Crystal record: CaPd2As2P2 (Immm)

This crystal was derived from BaPd2P4 (I4/mmm) by replacing Ba by Ca, then replacing 50% of the P by As in an ordered pattern.

Method
The geometry is from r2SCAN (our DFT code, 500 eV cutoff) under symmetry constraints. Values from the hybrid HSE06 (our DFT code), PBEsol (our DFT code) and the machine-learned potential PET-MAD-S 1.6 follow a separate relaxation.

Computing times, on virtual CPUs of a shared AMD EPYC server
Method | k-points | One run
r2SCAN (our DFT code) | 8×8×8 | 94 s on 1 CPU
PBEsol (our DFT code) | 8×8×8 | 61 s on 1 CPU
revTPSS (VASP) | 8×8×8 | not given
HSE06 (our DFT code) | 8×8×8 | 53 s on 8 CPUs
HISS (our DFT code) | 8×8×8 | 54 s on 8 CPUs
PET-MAD-S 1.6 | n/a | under 1 s on 1 CPU
PBEsol+DMFT (w2dynamics) | 8×8×8 | not given
One run is the wall time to compute the 7-atom cell from scratch, at fixed geometry with those k-points, plus any analysis of its bands, orbitals and charges, which differs between methods. DMFT's k-points and times are for primitive cells, which can have fewer atoms, and one run covers its bands and all the iterations of its loop.

A machine-learned potential finds that this structure, once disturbed, distorts and gains at least 21 meV per atom. The formation energy's elemental references include orthorhombic P. HSE06 tends to make a metal's bands too wide and its moments too large, so a GGA is often nearer to measurement. The density of states is a broadened average over interpolated bands, and can be 20% or more from the value at the Fermi level itself.

Structure
The crystal is orthorhombic (Immm). Its primitive cell in extended XYZ format, in Å:
7
Lattice="-3.5776 3.7188 2.7337 3.5776 -3.7188 2.7337 3.5776 3.7188 -2.7337" pbc="T T T"
P 1.944 3.719 0
P 1.633 0 2.734
As 3.578 2.091 0
As 0 1.628 2.734
Pd 0 3.719 1.35
Pd 3.578 0 1.384
Ca 0 0 0

Properties
Formation energy (eV/atom): r2SCAN gives −0.499, HSE06 gives −0.545, PBEsol gives −0.456, PET-MAD-S 1.6 gives −0.475
Volume per atom (Å³): r2SCAN gives 20.78, HSE06 gives 20.69, PBEsol gives 20.40, PET-MAD-S 1.6 gives 20.76
Density of states within 0.4 eV of E_F (states/eV per atom): r2SCAN gives 0.22, HSE06 gives 0.13, PBEsol gives 0.26

It has no band gap in r2SCAN. It has none in HSE06 or HISS either. Dynamical mean-field theory (PBEsol+DMFT in w2dynamics; U = 5.1 eV and J = 0.7 eV on Pd d; a static U of 2 eV on As p and 2 eV on P p) describes the paramagnet at 600 K. Such results depend on U and J, and some true Mott insulators stay metals. The paramagnet is a Fermi liquid. It has a mass enhancement of 1.0 and no large unscreened d moment.

Stability
At 0 K, r2SCAN finds no imaginary vibration at the zone centre, though PBEsol finds almost no stiffness against one strain.